Relaxed structures: VB2F8

One point defect at a time was put into VB2F8: B vacancy; F vacancy (site 1 of 3); Li interstitial. The perfect cell has 33 atoms. Its lattice was held, and the atoms relaxed.

VB2F8 (C2/m), spin-polarized, relaxed in rVV10:
{"group": "C2/m", "cell": {"a": 9.524, "b": 5.956, "c": 4.825, "beta": 102.0}, "sites": [["B", "4i", 0.2001, 0, 0.6681], ["F", "4i", 0.1554, 0.5, 0.2375], ["F", "4i", 0.1643, 0, 0.3635], ["F", "8j", 0.1289, 0.1891, 0.77], ["V", "2a", 0, 0, 0]]}

A neutral B vacancy in VB2F8 (C2/m), 33-atom cell, spin-polarized, relaxed in r2SCAN+D3(BJ):
32
Lattice="3.8551 -2.9339 4.6102 -0.876 5.8678 4.7154 -5.6071 -2.9339 4.8206" pbc="T T T"
F -2.025 0.072 3.09
F -3.979 -1.911 3.539
F 0.067 -1.365 3.965
F 0.085 1.429 4.043
V -0.742 0.018 4.592
F 2.226 -1.867 5.653
F -2.152 -1.223 5.693
F -4.223 -0.182 5.783
F -2.229 0.974 5.752
F -2.387 4.66 5.942
F 0.314 -3.095 6.024
F -4.765 -2.666 5.974
B 1.644 -3.072 6.248
B -2.933 -0.176 6.23
F 0.451 3.136 6.183
F 0.265 0.016 6.366
F -2.915 -0.198 7.64
B 0.351 0.037 7.795
B -4.282 2.676 7.788
F 2.048 3.053 7.803
F -2.98 2.616 8.125
F 1.618 0.06 8.185
F -5.06 1.672 8.248
F -0.4 -1.076 8.306
F -0.433 1.138 8.28
F -2.272 -3.156 8.779
V -1.74 -4.744 9.308
V -1.81 0.039 9.39
F -3.21 -0.995 10.597
F -3.098 1.211 10.602
F -0.55 -0.161 10.95
B -3.851 0.146 11.175

A neutral B vacancy in VB2F8 (C2/m), 33-atom cell, spin-polarized, relaxed in rVV10:
32
Lattice="3.8708 -2.9778 4.6281 -0.8896 5.9556 4.7419 -5.65 -2.9778 4.8558" pbc="T T T"
F -2.081 0.086 3.123
F -4.008 -1.938 3.555
F 0.057 -1.382 3.964
F 0.088 1.444 4.044
V -0.75 0.019 4.611
F 2.211 -1.896 5.672
F -2.178 -1.242 5.75
F -4.271 -0.172 5.823
F -2.243 0.985 5.813
F 0.279 -3.152 6.033
F -4.812 -2.7 6.018
F -2.418 4.73 5.994
F 0.424 3.194 6.186
B 1.621 -3.123 6.271
B -2.969 -0.179 6.284
F 0.311 0.023 6.392
F -2.973 -0.203 7.715
B 0.371 0.037 7.838
B -4.305 2.711 7.849
F 2.026 3.087 7.843
F -2.992 2.661 8.2
F -0.408 -1.092 8.342
F 1.641 0.061 8.262
F -0.44 1.151 8.325
F -5.098 1.698 8.304
F -2.32 -3.201 8.816
V -1.774 -4.806 9.352
V -1.823 0.032 9.445
F -3.254 -1.009 10.642
F -3.128 1.225 10.656
F -0.539 -0.175 11
B -3.91 0.149 11.226

A neutral F vacancy (site 1 of 3) in VB2F8 (C2/m), 33-atom cell, spin-polarized, relaxed in r2SCAN+D3(BJ):
32
Lattice="3.8551 -2.9339 4.6102 -0.876 5.8678 4.7154 -5.6071 -2.9339 4.8206" pbc="T T T"
V 0.099 -0.045 0.261
B 1.025 0.008 2.781
F -2.192 0.02 3.008
F 0.403 -1.098 3.409
F 0.402 1.131 3.382
F -4.136 -1.846 3.903
V -0.932 0.031 4.66
F 2.362 -1.847 5.687
F 0.335 -2.963 5.772
F -2.28 -1.065 5.842
F -2.289 1.157 5.831
F -2.361 4.725 5.861
F -4.307 0.036 6.02
F 0.5 2.938 5.993
B 1.609 -2.952 6.197
B -3.01 0.044 6.374
F 0.283 0.005 6.365
F -3.253 -2.922 7.646
F 1.985 2.859 7.722
B 0.42 -0.005 7.781
F -2.872 0.051 7.782
F 1.716 -0.044 8.133
B -4.273 2.924 8.079
F -0.331 -1.105 8.309
F -0.277 1.117 8.321
F -2.966 2.964 8.398
F -4.952 1.8 8.635
V -1.679 0.021 9.491
F -3.109 -1.126 10.54
F -3.077 1.099 10.626
B -3.802 -0.021 11.147
F -0.579 -0.023 11.276

A neutral F vacancy (site 1 of 3) in VB2F8 (C2/m), 33-atom cell, spin-polarized, relaxed in rVV10:
32
Lattice="3.8708 -2.9778 4.6281 -0.8896 5.9556 4.7419 -5.65 -2.9778 4.8558" pbc="T T T"
V 0.099 -0.044 0.261
B 1.046 0.009 2.796
F -2.233 0.026 3.048
F 0.417 -1.11 3.432
F 0.416 1.147 3.403
F -4.168 -1.877 3.923
V -0.937 0.035 4.694
F 2.373 -1.872 5.725
F 0.316 -2.998 5.791
F -2.3 -1.076 5.88
F -2.308 1.173 5.872
F -2.382 4.804 5.911
F -4.36 0.04 6.03
F 0.464 2.97 5.99
B 1.597 -2.99 6.234
B -3.056 0.047 6.409
F 0.313 0.011 6.392
F -3.262 -2.965 7.669
B 0.428 -0.002 7.831
F -2.941 0.051 7.838
F 1.938 2.893 7.762
B -4.298 2.967 8.128
F 1.731 -0.039 8.206
F -0.346 -1.119 8.351
F -0.297 1.13 8.37
F -2.981 3.005 8.466
F -5 1.83 8.684
V -1.713 0.014 9.543
F -3.153 -1.15 10.596
F -3.125 1.104 10.686
B -3.873 -0.031 11.204
F -0.571 -0.026 11.32

A neutral Li interstitial in VB2F8 (C2/m), 33-atom cell, spin-polarized, relaxed in r2SCAN+D3(BJ):
34
Lattice="3.8551 -2.9339 4.6102 -0.876 5.8678 4.7154 -5.6071 -2.9339 4.8206" pbc="T T T"
B 1.322 -0.098 3.065
F -2.017 0.147 3.165
F 0.764 1.171 3.376
F 0.498 -1.085 3.639
V -0.893 1.437 4.589
Li -0.846 -1.897 4.784
F 2.38 -1.691 5.838
F -2.254 -1.054 5.784
F 0.358 2.821 5.776
F -4.337 -0.092 5.945
F -2.47 1.225 5.945
F -2.37 4.876 5.943
F 0.363 -2.802 6.004
B -3.04 -0.025 6.325
F 0.222 0.102 6.344
B 1.698 -2.795 6.375
F -4.361 -3.152 6.465
F 1.681 2.954 7.624
F -2.93 -0.081 7.747
B 0.361 0.083 7.719
B -4.283 2.974 7.907
F 1.688 0.136 8.108
F -0.271 -4.724 8.302
F -2.997 -3.11 8.292
F -0.256 -1.083 8.256
F -0.372 1.153 8.308
F -2.966 2.994 8.329
F -4.973 1.843 8.379
V -1.777 -5.798 9.441
V -1.736 -0.108 9.434
F -3.229 1.02 10.497
F -3.214 -1.204 10.622
B -3.935 -0.073 11.049
F -0.485 0.067 11.109

A neutral Li interstitial in VB2F8 (C2/m), 33-atom cell, spin-polarized, relaxed in rVV10:
34
Lattice="3.8708 -2.9778 4.6281 -0.8896 5.9556 4.7419 -5.65 -2.9778 4.8558" pbc="T T T"
B 1.327 -0.09 3.108
F -2.039 0.144 3.205
F 0.748 1.199 3.415
F 0.482 -1.092 3.67
V -0.917 1.471 4.635
Li -0.859 -1.928 4.823
F -2.276 -1.076 5.832
F 0.319 2.89 5.817
F 2.394 -1.746 5.858
F 0.345 -2.86 6.032
F -4.397 -0.119 5.955
F -2.518 1.236 5.963
F -2.393 4.925 5.997
F 0.223 0.106 6.309
B 1.694 -2.859 6.413
B -3.093 -0.038 6.356
F -4.377 -3.182 6.52
B 0.368 0.071 7.709
F 1.653 3.022 7.695
F -3.001 -0.067 7.798
B -4.303 3.024 7.956
F 1.724 0.075 8.092
F -0.283 -1.096 8.243
F -0.271 -4.786 8.336
F -0.332 1.169 8.311
F -3.028 -3.139 8.392
F -5.018 1.887 8.442
F -2.972 3.035 8.395
V -1.79 -5.888 9.502
V -1.76 -0.097 9.479
F -3.277 1.049 10.578
F -3.272 -1.202 10.71
B -3.994 -0.053 11.134
F -0.474 0.06 11.16
